Crystal record: Al3N2P (P3m1)

This crystal was built from Ga3N2As (P3m1; itself made from GaN by substitution) by replacing As by P, then replacing Ga by Al.

Method
PBEsol: plane-wave DFT (Quantum ESPRESSO), gave the structure
PET-OMat-S: machine-learned potential, relaxed for itself

Computing times, on virtual CPUs of a shared server
Method | k-points | One run
PBEsol (Quantum ESPRESSO) | 10×10×2 | 1.8 min on 4 CPUs
LAK (VASP) | 10×10×2 | not given
PET-OMat-S | n/a | under 1 s on 1 CPU
One run is the wall time to compute the 12-atom cell from scratch, at fixed geometry with those k-points, plus any analysis of its bands, orbitals and charges, which differs between methods.

The density of states is a broadened average over interpolated bands, and can be 20% or more from the value at the Fermi level itself. The formation energy's elemental references include orthorhombic P.

Structure
The crystal is trigonal (P3m1). Its primitive cell in POSCAR format:
Al3N2P
1.0
-1.6653 2.8843 0
-1.6653 -2.8843 0
0 0 16.5243
N Al P
4 6 2
Direct
0 0 0.3038
0.6667 0.3333 0.1588
0 0 0.5934
0.6667 0.3333 0.4487
0 0 0.1889
0.6667 0.3333 0.3337
0 0 0.4783
0.6667 0.3333 0.6228
0 0 0.8351
0.6667 0.3333 0.0435
0 0 0.9763
0.6667 0.3333 0.7667

Stability
At 0 K, PET-OMat-S finds no imaginary vibration in a supercell of 48 atoms.

Properties
Method | Formation energy (eV/atom) | Volume per atom (Å³) | Bulk modulus (GPa) | Density of states within 0.4 eV of E_F (states/eV per atom)
PBEsol | −0.917 | 13.23 | n/a | 0.08
PET-OMat-S | −0.917 | 13.40 | 129 | n/a

It has no band gap in PBEsol.